Trigonal La2NP from first principles

The starting structure is that of ScN (Fm-3m), with Sc replaced by La and half of the N replaced by P in one ordered arrangement.

How was it computed?
GPAW relaxed the cell in PBE, with GPAW's PBE PAW data sets, plane waves to 850 eV, Gaussian smearing of 0.1 eV. A copy was also relaxed with the machine-learned potential PET-MAD-S 1.6.

Computing times, on virtual CPUs of a shared server
Method | k-points | One run
PBE (GPAW) | 10×10×10 | 20 min on 8 CPUs
r2SCAN (VASP) | 10×10×10 | not given
PET-MAD-S 1.6 | n/a | under 1 s on 1 CPU
One run is the wall time to compute the 4-atom cell from scratch, at fixed geometry with those k-points, plus any analysis of its bands, orbitals and charges, which differs between methods.

The density of states is a broadened average over interpolated bands, and can be 20% or more from the value at the Fermi level itself. The orbitals' densities at the program's own Fermi level add up to more than the PBE density of states. Two such values in three are over 10% too low, and some by half. The formation energy's elemental references include orthorhombic P.

What does the calculation predict?
Property | Method and value
Formation energy (eV/atom) | PBE gives −1.324, PET-MAD-S 1.6 gives −1.638
Volume per atom (Å³) | PBE gives 22.85, PET-MAD-S 1.6 gives 22.00
Bulk modulus (GPa) | PET-MAD-S 1.6 gives 95
Density of states at E_F (states/eV per atom) | PBE gives 0.11

It has no band gap in PBE. Local-orbital vdW-DF2 in the program SIESTA disagrees on the volume per atom, giving 24.51 Å³.

What is known of its stability?
At 0 K, PET-MAD-S 1.6 finds no imaginary vibration in a supercell of 32 atoms.

Where are the atoms?
The crystal is trigonal (R-3m). Its primitive cell in POSCAR format:
La2NP
1.0
-3.9861 0 0
-1.993 -3.4521 0
1.993 1.1507 6.6435
N P La
1 1 2
Direct
0.5 0.5 0.5
0 0 0
0.2402 0.2402 0.7206
0.7598 0.7598 0.2794